Relaxed structures: HgZnS2

One point defect at a time was put into HgZnS2: S vacancy (site 6 of 6); S interstitial. The perfect cell has 24 atoms. Its lattice was held, and the atoms relaxed.

A neutral S vacancy (site 6 of 6) in HgZnS2 (Pm), 24-atom cell, relaxed in r2SCAN (VASP):
23
Lattice="0 -7.9541 0 6.9151 -3.9771 -0.0132 -0.0186 3.9771 9.8796" pbc="T T T"
S 5.835 -9.943 0.862
S 2.15 -7.972 0.958
S 2.15 -3.96 0.958
Hg 5.801 -5.966 1.47
Hg 5.534 -1.989 3.724
Hg 2.383 -3.845 3.842
Hg 2.383 -0.132 3.842
S 4.777 -7.664 4.194
S 4.777 -4.267 4.194
S 0.824 -1.989 4.286
S 1.092 -5.966 4.453
Zn 4.667 -7.886 6.521
Zn 4.667 -4.045 6.521
Zn 1.093 -1.989 6.582
Zn 1.143 1.989 6.736
S 3.5 -1.989 7.176
S 3.473 -5.966 7.284
S -0.008 -3.971 7.503
S -0.008 -0.006 7.503
Hg 3.126 -1.989 9.65
Hg 3.414 -5.966 9.809
Zn 0.126 -3.667 9.79
Zn 0.126 -0.31 9.79

A neutral S vacancy (site 6 of 6) in HgZnS2 (Pm), 24-atom cell, relaxed in PBEsol (VASP):
23
Lattice="0 -7.9091 0 6.8715 -3.9545 -0.0115 -0.0161 3.9545 9.7996" pbc="T T T"
S 5.789 -9.886 0.87
S 2.144 -7.936 0.965
S 2.144 -3.928 0.965
Hg 5.746 -5.932 1.537
Hg 5.521 -1.977 3.657
Hg 2.361 -3.823 3.774
Hg 2.361 -0.132 3.774
S 4.748 -7.617 4.147
S 4.748 -4.247 4.147
S 0.803 -1.977 4.243
S 1.092 -5.932 4.401
Zn 4.634 -7.852 6.469
Zn 4.634 -4.011 6.469
Zn 1.096 -1.977 6.537
Zn 1.132 1.977 6.677
S 3.477 -1.977 7.138
S 3.45 -5.932 7.22
S -0.009 -3.951 7.437
S -0.009 -0.004 7.437
Hg 3.145 -1.977 9.616
Hg 3.395 -5.932 9.72
Zn 0.127 -3.652 9.716
Zn 0.127 -0.303 9.716

A neutral S interstitial in HgZnS2 (Pm), 24-atom cell, relaxed in r2SCAN (VASP):
25
Lattice="0 -7.9541 0 6.9151 -3.9771 -0.0132 -0.0186 3.9771 9.8796" pbc="T T T"
Hg 3.639 -6.179 0.195
S 5.993 -9.929 0.451
S 6.044 -6.007 0.732
S 2.115 -4.083 0.707
S 2.176 -8.077 0.924
Hg 6.525 -10.171 2.926
Hg 1.522 -3.401 2.948
S 4.592 -3.846 3.07
Hg 5.151 -6.121 3.54
Hg 2.415 -0.157 3.522
S 4.787 -8.327 4.329
S 1.538 -5.793 4.318
S 0.751 -1.76 4.524
S 3.861 -3.229 4.89
Zn 1.218 -5.954 6.615
Zn 4.663 -0.119 6.684
Zn 4.712 -4.034 6.808
Zn 1.222 -2.057 6.788
S 3.541 -6.049 7.263
S 0.068 0.022 7.328
S 0.064 -4.042 7.418
S 3.446 -1.976 7.513
Zn -0.002 0.054 9.62
Zn 0.041 -4.05 9.744
Hg 3.489 1.884 9.826

A neutral S interstitial in HgZnS2 (Pm), 24-atom cell, relaxed in PBEsol (VASP):
25
Lattice="0 -7.9091 0 6.8715 -3.9545 -0.0115 -0.0161 3.9545 9.7996" pbc="T T T"
Hg 3.596 -6.07 0.179
S 5.972 -9.864 0.473
S 2.108 -4.025 0.708
S 5.994 -5.966 0.751
S 2.18 -8.014 0.879
Hg 6.445 -10.109 2.961
S 4.551 -3.839 3.039
Hg 1.53 -3.436 2.982
Hg 2.378 -0.151 3.418
Hg 5.171 -6.12 3.483
S 4.725 -8.319 4.278
S 1.553 -5.766 4.285
S 0.744 -1.731 4.483
S 3.814 -3.199 4.867
Zn 1.22 -5.92 6.573
Zn 4.634 -0.126 6.612
Zn 1.212 -2.051 6.728
Zn 4.686 -4.032 6.758
S 3.524 -6.029 7.211
S 0.075 0.019 7.268
S 0.057 -4.022 7.354
S 3.431 -1.98 7.435
Zn -0.002 0.066 9.55
Zn 0.037 -4.021 9.676
Hg 3.501 1.889 9.758
